Relaxed structures: ScInAl2O6

One point defect at a time was put into ScInAl2O6: Al vacancy (site 1 of 2); Sc vacancy; In vacancy. The perfect cell has 40 atoms. Its lattice was held, and the atoms relaxed.

A neutral Al vacancy (site 1 of 2) in ScInAl2O6 (R3), 40-atom cell, spin-polarized, relaxed in PBEsol (Quantum ESPRESSO):
{"group": "R3", "cell": {"a": 10.241, "c": 13.575}, "sites": [["Al", "3a", 0, 0, 0.1458], ["Al", "9b", 0.1669, 0.3343, 0.6875], ["Al", "9b", 0.1687, 0.3411, 0.4826], ["In", "3a", 0, 0, 0.6446], ["In", "9b", 0.1737, 0.3497, 0.9761], ["O", "9b", 0.0005, 0.3344, 0.0841], ["O", "9b", 0.0033, 0.6381, 0.2549], ["O", "9b", 0.0048, 0.1452, 0.2325], ["O", "9b", 0.005, 0.8124, 0.4202], ["O", "9b", 0.0059, 0.8408, 0.7552], ["O", "9b", 0.0254, 0.1974, 0.5833], ["O", "9b", 0.1662, 0.669, 0.7501], ["O", "9b", 0.1669, 0.4741, 0.5854], ["Sc", "3a", 0, 0, 0.861], ["Sc", "9b", 0.1641, 0.8238, 0.1865]]}

A neutral Sc vacancy in ScInAl2O6 (R3), 40-atom cell, spin-polarized, relaxed in PBEsol (Quantum ESPRESSO):
{"group": "R3", "cell": {"a": 10.241, "c": 13.575}, "sites": [["Al", "3a", 0, 0, 0.1462], ["Al", "3a", 0, 0, 0.3523], ["Al", "9b", 0.1626, 0.8281, 0.4791], ["Al", "9b", 0.1676, 0.831, 0.6877], ["In", "3a", 0, 0, 0.6741], ["In", "9b", 0.0009, 0.502, 0.6373], ["O", "9b", 0.0002, 0.3342, 0.0855], ["O", "9b", 0.0019, 0.8353, 0.0822], ["O", "9b", 0.0026, 0.8205, 0.7493], ["O", "9b", 0.0084, 0.6451, 0.2473], ["O", "9b", 0.0085, 0.1426, 0.2489], ["O", "9b", 0.0261, 0.1936, 0.5878], ["O", "9b", 0.1588, 0.4537, 0.5826], ["O", "9b", 0.1665, 0.1631, 0.4175], ["Sc", "9b", 0.1649, 0.3374, 0.1861]]}

A neutral In vacancy in ScInAl2O6 (R3), 40-atom cell, spin-polarized, relaxed in PBEsol (Quantum ESPRESSO):
{"group": "R3", "cell": {"a": 10.241, "c": 13.575}, "sites": [["Al", "3a", 0, 0, 0.1479], ["Al", "3a", 0, 0, 0.3543], ["Al", "9b", 0.0021, 0.5034, 0.1449], ["Al", "9b", 0.0037, 0.5076, 0.3549], ["In", "9b", 0.0033, 0.4983, 0.6401], ["O", "9b", 0.0004, 0.8237, 0.7548], ["O", "9b", 0.0019, 0.8336, 0.086], ["O", "9b", 0.0033, 0.334, 0.751], ["O", "9b", 0.0075, 0.142, 0.252], ["O", "9b", 0.0075, 0.6463, 0.2535], ["O", "9b", 0.0342, 0.2217, 0.5831], ["O", "9b", 0.1652, 0.1614, 0.4216], ["O", "9b", 0.1784, 0.4762, 0.5823], ["Sc", "3a", 0, 0, 0.8211], ["Sc", "9b", 0.1655, 0.8317, 0.1881]]}
